Relaxed structures: In2Al2PSb3

The amount of Sn in In2Al2PSb3 was varied, by putting it in place of one In atom (next to 4 Sb) in cells of 32 and 16 atoms. In each cell the atoms and the lattice relaxed.

Sn substituting for In (next to 4 Sb) in In2Al2PSb3 (Pmm2), 12.5% Sn, relaxed in PBEsol (VASP):
{"group": "Fmm2", "cell": {"a": 17.335, "b": 17.632, "c": 12.346}, "sites": [["Al", "16e", 0.1352, 0.1261, 0.8818], ["Al", "16e", 0.1374, 0.1244, 0.3811], ["In", "4a", 0, 0, 0.1314], ["In", "8b", 0.25, 0.25, 0.1043], ["In", "8c", 0, 0.249, 0.1325], ["In", "8d", 0.2492, 0, 0.1016], ["P", "16e", 0.2492, 0.1252, 0.9914], ["Sb", "8c", 0, 0.1249, 0.9917], ["Sb", "8c", 0, 0.1264, 0.4906], ["Sb", "8d", 0.1322, 0, 0.2589], ["Sb", "8d", 0.1344, 0, 0.7604], ["Sb", "16e", 0.1318, 0.2495, 0.2598], ["Sn", "4a", 0, 0, 0.6318]]}

Sn substituting for In (next to 4 Sb) in In2Al2PSb3 (Pmm2), 25% Sn, relaxed in PBEsol (VASP):
16
Lattice="-4.3933 0 -6.174 4.3933 0 -6.174 0 -8.739 0" pbc="T T T"
In -2.197 -4.369 -9.005
In 2.197 -4.369 -8.963
P -0.012 -4.369 -7.604
Sb -0.022 0 -7.584
Al 0.019 -6.35 -6.262
Al 0.019 -2.389 -6.262
Sb -2.197 -6.368 -4.769
Sb -2.197 -2.371 -4.769
Sb 2.197 -6.432 -4.732
Sb 2.197 -2.307 -4.732
Sn -2.197 0 -3.199
In 2.197 0 -3.189
P 0.012 -4.369 -1.43
Sb 0.022 0 -1.41
Al -0.019 -6.35 -0.088
Al -0.019 -2.389 -0.088
